Relaxed structures: Ge3Si3N8

The amount of C in Ge3Si3N8 was varied, by putting it in place of one N atom (next to 1 Ge and 2 Si) in cells of 28 and 14 atoms. In each cell the atoms and the lattice relaxed.

C substituting for N (next to 1 Ge and 2 Si) in Ge3Si3N8 (P-6), 6.25% C, spin-polarized, relaxed in PBEsol (Quantum ESPRESSO):
28
Lattice="0 0 -6.0299 7.8607 0.0322 0 -3.9582 -6.8278 0" pbc="T T T"
Ge 1.468 -5.652 -5.048
Ge -1.688 -5.257 -5.048
N 0.002 -4.548 -5.048
N 2.882 -4.446 -5.048
Ge 0.237 -2.732 -5.048
N 6.354 -2.054 -5.048
N 2.517 -0.265 -5.048
N -2.624 -4.775 -3.553
Si 3.685 -3.958 -3.582
N 3.927 -2.235 -3.563
N 1.463 -6.7 -3.55
N 1.109 -2.168 -3.534
Si 5.544 -1.598 -3.547
Si 2.547 -1.178 -3.541
Ge 1.401 -5.665 -2.033
Ge -1.731 -5.248 -2.033
N -0.051 -4.544 -2.033
C 2.862 -4.464 -2.033
Ge 0.215 -2.731 -2.033
N 6.334 -2.046 -2.033
N 2.529 -0.261 -2.033
N 1.463 -6.7 -0.517
N -2.624 -4.775 -0.514
Si 3.685 -3.958 -0.485
N 1.109 -2.168 -0.532
N 3.927 -2.235 -0.503
Si 5.544 -1.598 -0.519
Si 2.547 -1.178 -0.525

C substituting for N (next to 1 Ge and 2 Si) in Ge3Si3N8 (P-6), 12.5% C, spin-polarized, relaxed in PBEsol (Quantum ESPRESSO):
14
Lattice="0 0 -3.0342 7.8734 0.0697 0 -3.9969 -6.8798 0" pbc="T T T"
Ge 1.418 -5.687 -2.046
Ge -1.727 -5.291 -2.046
N -0.049 -4.574 -2.046
C 2.874 -4.475 -2.046
Ge 0.209 -2.759 -2.046
N 6.346 -2.019 -2.046
N 2.482 -0.26 -2.046
N 1.4 -6.73 -0.529
N -2.623 -4.793 -0.529
Si 3.699 -3.931 -0.529
N 1.108 -2.205 -0.529
N 3.926 -2.205 -0.529
Si 5.544 -1.568 -0.529
Si 2.528 -1.172 -0.529
